Computed properties of Pt3HgIn2 (P4/mmm)

This crystal was derived from Pt3AgZn2 (P4/mmm) by replacing Zn by In, then replacing Ag by Hg.

Method
Structure relaxed by PBEsol in the program VASP. Also run on that structure: the hybrid HSE06 (VASP). Relaxed separately: the machine-learned potential PET-MAD-S 1.6 and r2SCAN (VASP).

Computing times, on virtual CPUs of a shared Intel Xeon server
Method | k-points | One run
PBEsol (VASP) | 13×13×4 | 1.9 min on 1 CPU
r2SCAN (VASP) | 13×13×4 | 2.5 min on 2 CPUs
mBEEF (VASP) | 13×13×4 | 2.9 min on 2 CPUs
HSE06 (VASP) | 10×10×4 | 17 min on 16 CPUs
PET-MAD-S 1.6 | n/a | under 1 s on 1 CPU
One run is the wall time to compute the 6-atom cell from scratch, at fixed geometry with those k-points, plus any analysis of its bands, orbitals and charges, which differs between methods. HSE06 (VASP) takes its exact exchange from every second k-point along each axis.

A machine-learned potential finds that this structure, once disturbed, distorts and gains at least 9 meV per atom. HSE06 tends to make a metal's bands too wide and its moments too large, so a GGA is often nearer to measurement. The density of states is a broadened average over interpolated bands, and can be 20% or more from the value at the Fermi level itself.

Structure
The crystal is tetragonal (P4/mmm). Its primitive cell in JSON:
{"lattice_angstrom": [[3.0537, 0.0, 0.0], [0.0, 3.0537, 0.0], [0.0, 0.0, 11.1765]], "species": ["In", "In", "Hg", "Pt", "Pt", "Pt"], "fractional": [[0.5, 0.5, 0.1655], [0.5, 0.5, 0.8345], [0.5, 0.5, 0.5], [0.0, 0.0, 0.0], [0.0, 0.0, 0.3242], [0.0, 0.0, 0.6758]]}

Stability
At 0 K, PBEsol finds it unstable against strain.

Properties
Formation energy (eV/atom): PBEsol gives −0.264, PET-MAD-S 1.6 gives −0.337, r2SCAN gives −0.308
Volume per atom (Å³): PBEsol gives 17.37, PET-MAD-S 1.6 gives 17.63, r2SCAN gives 17.78
Density of states at E_F (states/eV per atom): PBEsol gives 0.46, HSE06 gives 0.29, r2SCAN gives 0.43
Highest phonon at Γ (cm⁻¹): PBEsol gives 163, PET-MAD-S 1.6 gives 159, r2SCAN gives 160

It has no band gap in PBEsol, and the states at the Fermi level are mainly Pt d. It has none in HSE06 either.